Crystal record: SrPdZn2In (Imm2)

SrPdZn2In was built from SrAgZn2In (Imm2) by replacing Ag by Pd.

Method
Structure relaxed by r2SCAN in our DFT code. Relaxed separately: the hybrid HSE06 (our DFT code).

Computing times, on virtual CPUs of a shared AMD EPYC server
Method | k-points | One run
r2SCAN (our DFT code) | 9×9×9 | 1.8 min on 1 CPU
OFR2 (VASP) | 9×9×9 | not given
r2SCAN+SOC (our DFT code) | 9×9×9 | 3.3 min on 4 CPUs
HSE06 (our DFT code) | 7×7×7 | 79 s on 4 CPUs
HSEsol (our DFT code) | 7×7×7 | 80 s on 4 CPUs
One run is the wall time to compute the 5-atom cell from scratch, at fixed geometry with those k-points, plus any analysis of its bands, orbitals and charges, which differs between methods.

The plasma energy is the unscreened one, from the bands' slopes on the Fermi surface, which was sampled on a fine grid of its own, and not on the k-mesh. It is not the plasmon's energy, which is shifted by transitions between bands. Among metals that have been measured, Drude fits to optical data mostly come within 10% of such values for simple and noble metals. They are up to about 40% lower for transition metals and their compounds, and lower still for strongly correlated ones. The mean over directions is a root mean square. The resistivity is only the part that phonons cause in a perfect, ordered crystal, by the Boltzmann equation with harmonic phonons and no thermal expansion. In tests, half of 74 compounds measured 1.1 to 2 times r2SCAN's value, or 1.2 to 2.1 times PBEsol's, in part from their defects. A quarter measured more, carbides often several times as much, and a few about a third less than was computed. The mean over directions is the inverse of the mean conductivity, and is near a polycrystal's value. HSE06 tends to make a metal's bands too wide and its moments too large, so a GGA is often nearer to measurement.

Structure
data_SrPdZn2In
_symmetry_space_group_name_H-M 'Imm2'
_symmetry_Int_Tables_number 44
_cell_length_a 4.359
_cell_length_b 4.389
_cell_length_c 11.402
_cell_angle_alpha 90
_cell_angle_beta 90
_cell_angle_gamma 90
loop_
_atom_site_label
_atom_site_fract_x
_atom_site_fract_y
_atom_site_fract_z
Zn1 0 0 0.6075
Zn2 0.5 0 0.2541
Sr1 0 0 0.9985
Pd1 0 0 0.3859
In1 0 0.5 0.2509

Stability
At 0 K, r2SCAN finds no imaginary vibration in a supercell of 135 atoms.

Properties
Property | Method and value
Formation energy (eV/atom) | r2SCAN gives −0.453, HSE06 gives −0.463
Volume per atom (Å³) | r2SCAN gives 21.81, HSE06 gives 22.42
Resistivity from phonons at 300 K (mean over directions), in μΩ cm | r2SCAN gives 22.8
Drude plasma energy (mean over directions), in eV | r2SCAN gives 5.56

It has no band gap in r2SCAN. It has none in HSE06 or HSEsol either.